Relaxed structures: In3Ga3As5Sb

In In3Ga3As5Sb, one Ga atom in 6 (site 2 of 3) was replaced by Mg, Si or Zn. All runs used one cell of 24 atoms, in which the atoms and the lattice relaxed.

Mg substituting for Ga (site 2 of 3) in In3Ga3As5Sb (Pm), 1 in 6, relaxed in PBE (VASP):
24
Lattice="0 -8.5754 0 7.4364 -4.2877 0.0496 0.0486 4.2877 10.5195" pbc="T T T"
As 1.159 -6.432 0.816
As 1.149 -2.144 0.775
Sb 5.067 -8.557 0.979
Sb 5.067 -4.306 0.979
In 2.368 -8.599 1.819
In 2.368 -4.264 1.819
Ga 6.306 -10.719 1.935
Ga 6.352 -6.432 1.942
As 6.219 -6.432 4.397
As 2.591 -4.246 4.437
As 6.161 -2.144 4.446
As 2.591 -0.041 4.437
Ga 3.678 -2.144 5.206
Mg 3.745 -6.432 5.263
In 0.08 -4.258 5.267
In 0.08 -0.03 5.267
As 3.629 -2.144 7.769
As 3.602 -6.432 7.879
As 0.126 -4.288 7.947
As 0.126 0 7.947
In 4.958 -4.296 8.678
In 4.958 0.008 8.678
Ga 1.258 -2.144 8.758
Ga 1.258 2.144 8.768

Si substituting for Ga (site 2 of 3) in In3Ga3As5Sb (Pm), 1 in 6, relaxed in PBE (VASP):
24
Lattice="0 -8.5844 0 7.4355 -4.2922 0.0193 0.0062 4.2922 10.4379" pbc="T T T"
As 1.141 -6.438 0.811
Sb 5.033 -8.594 0.911
Sb 5.033 -4.283 0.911
As 1.155 -2.146 0.86
Ga 6.281 -10.73 1.825
In 2.387 -8.563 1.79
Ga 6.265 -6.438 1.821
In 2.387 -4.314 1.79
As 6.132 -2.146 4.347
As 6.078 -6.438 4.38
As 2.591 -4.347 4.46
As 2.591 0.055 4.46
Si 3.71 -6.438 5.197
Ga 3.736 -2.146 5.216
In 0.009 -4.315 5.276
In 0.009 0.022 5.276
As 3.618 -6.438 7.636
As 3.606 -2.146 7.729
As 0.127 -4.293 7.92
As 0.127 0.001 7.92
In 4.969 -4.289 8.531
In 4.969 -0.003 8.531
Ga 1.233 -2.146 8.697
Ga 1.235 2.146 8.713

Zn substituting for Ga (site 2 of 3) in In3Ga3As5Sb (Pm), 1 in 6, relaxed in PBE (VASP):
24
Lattice="0 -8.525 0 7.414 -4.2625 0.0672 0.0734 4.2625 10.4684" pbc="T T T"
As 1.162 -6.394 0.82
As 1.152 -2.131 0.796
Sb 5.046 -8.515 0.972
Sb 5.046 -4.272 0.972
In 2.37 -8.54 1.84
In 2.37 -4.248 1.84
Ga 6.291 -10.656 1.934
Ga 6.311 -6.394 1.952
As 6.128 -6.394 4.424
As 6.151 -2.131 4.436
As 2.62 -4.281 4.46
As 2.62 0.018 4.46
Zn 3.733 -6.394 5.229
In 0.084 -4.23 5.243
Ga 3.69 -2.131 5.199
In 0.084 -0.033 5.243
As 3.625 -6.394 7.737
As 3.643 -2.131 7.745
As 0.156 -4.263 7.914
As 0.156 0.001 7.914
In 4.966 -4.284 8.623
In 4.966 0.022 8.623
Ga 1.282 -2.131 8.725
Ga 1.298 2.131 8.72
